Relaxed structures: Ba3Au4Cu2

Films of Ba3Au4Cu2 with (010) faces were cut to different thicknesses. Each has the bulk's composition, and bare surfaces. Indices refer to the conventional cell of the ordered crystal (C2/m). On the hexagonal axes of the simpler crystal in which Cu and Au aren't told apart, (010) is of the type {11-20}. The in-plane lattice was held at the bulk's, and all atoms relaxed.

The (010) surface of Ba3Au4Cu2 (C2/m), 4.6 Å film, relaxed in r2SCAN:
18
Lattice="9.1712 0.0606 0 -3.0761 11.4627 0 0 0 15.2958" pbc="T T F"
Cu 2.148 1.356 6.489
Au -0.071 2.501 6.457
Au 6.166 9.022 6.457
Cu 3.948 10.168 6.489
Ba 5.655 1.989 6.652
Au 4.258 5.109 6.697
Ba -1.538 5.731 6.741
Au 1.837 6.414 6.697
Ba 0.44 9.534 6.652
Ba 0 0 8.555
Au 3.375 0.683 8.599
Ba 1.978 3.803 8.644
Ba 4.117 7.721 8.644
Au 2.72 10.841 8.599
Au 7.704 3.29 8.839
Cu 5.486 4.436 8.807
Cu 0.61 7.087 8.807
Au -1.609 8.233 8.839

The (010) surface of Ba3Au4Cu2 (C2/m), 4.6 Å film, relaxed in PBEsol:
18
Lattice="9.0395 0.0377 0 -3.0592 11.269 0 0 0 15.2958" pbc="T T F"
Cu 2.114 1.319 6.505
Au -0.085 2.462 6.475
Au 6.066 8.844 6.475
Cu 3.867 9.988 6.505
Ba 5.57 1.939 6.666
Au 4.178 5.003 6.69
Ba -1.53 5.634 6.739
Au 1.802 6.303 6.69
Ba 0.411 9.368 6.666
Ba 0 0 8.557
Au 3.332 0.669 8.606
Ba 1.94 3.733 8.629
Ba 4.04 7.573 8.629
Au 2.649 10.638 8.606
Au 7.595 3.21 8.821
Cu 5.396 4.353 8.791
Cu 0.584 6.953 8.791
Au -1.615 8.097 8.821

The (010) surface of Ba3Au4Cu2 (C2/m), 6.9 Å film, relaxed in r2SCAN:
27
Lattice="9.1712 0.0606 0 -3.0761 11.4627 0 0 0 17.5917" pbc="T T F"
Au -0.065 2.48 6.524
Ba -1.538 5.731 6.539
Au 6.161 9.043 6.524
Cu 2.177 1.331 6.64
Ba 5.627 1.949 6.586
Au 4.266 5.095 6.629
Au 1.829 6.428 6.629
Ba 0.468 9.574 6.586
Cu 3.918 10.192 6.64
Ba 0 0 8.796
Au 3.357 0.696 8.796
Au 7.68 3.34 8.796
Ba 1.995 3.853 8.796
Cu 5.443 4.494 8.796
Cu 0.652 7.029 8.796
Ba 4.1 7.67 8.796
Au -1.585 8.184 8.796
Au 2.738 10.827 8.796
Cu 2.177 1.331 10.952
Ba 5.627 1.949 11.006
Au 4.266 5.095 10.963
Au 1.829 6.428 10.963
Ba 0.468 9.574 11.006
Cu 3.918 10.192 10.952
Au -0.065 2.48 11.067
Ba -1.538 5.731 11.052
Au 6.161 9.043 11.067

The (010) surface of Ba3Au4Cu2 (C2/m), 6.9 Å film, relaxed in PBEsol:
27
Lattice="9.0395 0.0377 0 -3.0592 11.269 0 0 0 17.5917" pbc="T T F"
Au -0.085 2.438 6.542
Au 6.066 8.868 6.542
Cu 2.144 1.301 6.649
Ba 5.538 1.908 6.611
Au 4.189 4.996 6.639
Ba -1.53 5.634 6.564
Au 1.791 6.311 6.639
Ba 0.442 9.399 6.611
Cu 3.837 10.005 6.649
Ba 0 0 8.796
Au 3.309 0.673 8.796
Au 7.576 3.257 8.796
Ba 1.96 3.78 8.796
Cu 5.352 4.406 8.796
Cu 0.629 6.9 8.796
Ba 4.021 7.527 8.796
Au -1.596 8.05 8.796
Au 2.671 10.634 8.796
Cu 2.144 1.301 10.942
Cu 3.837 10.005 10.942
Ba 5.538 1.908 10.98
Au -0.085 2.438 11.05
Au 4.189 4.996 10.953
Ba -1.53 5.634 11.028
Au 1.791 6.311 10.953
Au 6.066 8.868 11.05
Ba 0.442 9.399 10.98

The (010) surface of Ba3Au4Cu2 (C2/m), 9.2 Å film, relaxed in r2SCAN:
36
Lattice="9.1712 0.0606 0 -3.0761 11.4627 0 0 0 19.8875" pbc="T T F"
Au -0.081 2.516 6.485
Ba -1.538 5.731 6.547
Au 6.176 9.007 6.485
Cu 2.187 1.345 6.578
Ba 5.632 1.951 6.598
Au 4.292 5.083 6.609
Au 1.803 6.441 6.609
Ba 0.463 9.572 6.598
Cu 3.909 10.178 6.578
Ba 0 0 8.677
Ba 2.008 3.857 8.734
Ba 4.088 7.666 8.734
Au 3.331 0.711 8.784
Au 7.671 3.352 8.828
Au -1.576 8.171 8.828
Au 2.764 10.812 8.784
Cu 5.405 4.517 8.854
Cu 0.69 7.006 8.854
Cu 2.228 1.275 11.033
Cu 3.867 10.249 11.033
Au -0.038 2.44 11.059
Au 4.302 5.081 11.104
Au 1.793 6.442 11.104
Au 6.133 9.084 11.059
Ba 5.626 1.935 11.153
Ba -1.538 5.731 11.21
Ba 0.47 9.588 11.153
Ba 0 0 13.34
Au 3.341 0.709 13.278
Ba 2.001 3.841 13.29
Cu 5.447 4.447 13.31
Cu 0.649 7.076 13.31
Ba 4.094 7.683 13.29
Au 2.754 10.814 13.278
Au 7.714 3.276 13.403
Au -1.619 8.247 13.403

The (010) surface of Ba3Au4Cu2 (C2/m), 9.2 Å film, relaxed in PBEsol:
36
Lattice="9.0395 0.0377 0 -3.0592 11.269 0 0 0 19.8875" pbc="T T F"
Au -0.099 2.474 6.521
Au 6.079 8.833 6.521
Cu 2.15 1.313 6.604
Ba 5.542 1.909 6.637
Au 4.209 4.986 6.629
Ba -1.53 5.634 6.582
Au 1.771 6.321 6.629
Ba 0.438 9.398 6.637
Cu 3.831 9.994 6.604
Ba 0 0 8.692
Ba 1.971 3.782 8.742
Ba 4.009 7.525 8.742
Au 3.288 0.688 8.793
Au 7.567 3.266 8.833
Au -1.586 8.04 8.833
Au 2.692 10.619 8.793
Cu 5.317 4.429 8.856
Cu 0.664 6.878 8.856
Cu 2.193 1.243 11.031
Cu 3.787 10.063 11.031
Ba 5.538 1.89 11.145
Au -0.057 2.406 11.054
Au 4.222 4.984 11.094
Au 1.759 6.322 11.094
Au 6.037 8.901 11.054
Ba 0.442 9.417 11.145
Ba -1.53 5.634 11.195
Ba 0 0 13.305
Au 3.301 0.686 13.258
Ba 1.968 3.763 13.251
Cu 5.36 4.359 13.283
Cu 0.62 6.947 13.283
Ba 4.013 7.544 13.251
Au 2.68 10.621 13.258
Au 7.608 3.198 13.367
Au -1.628 8.108 13.367
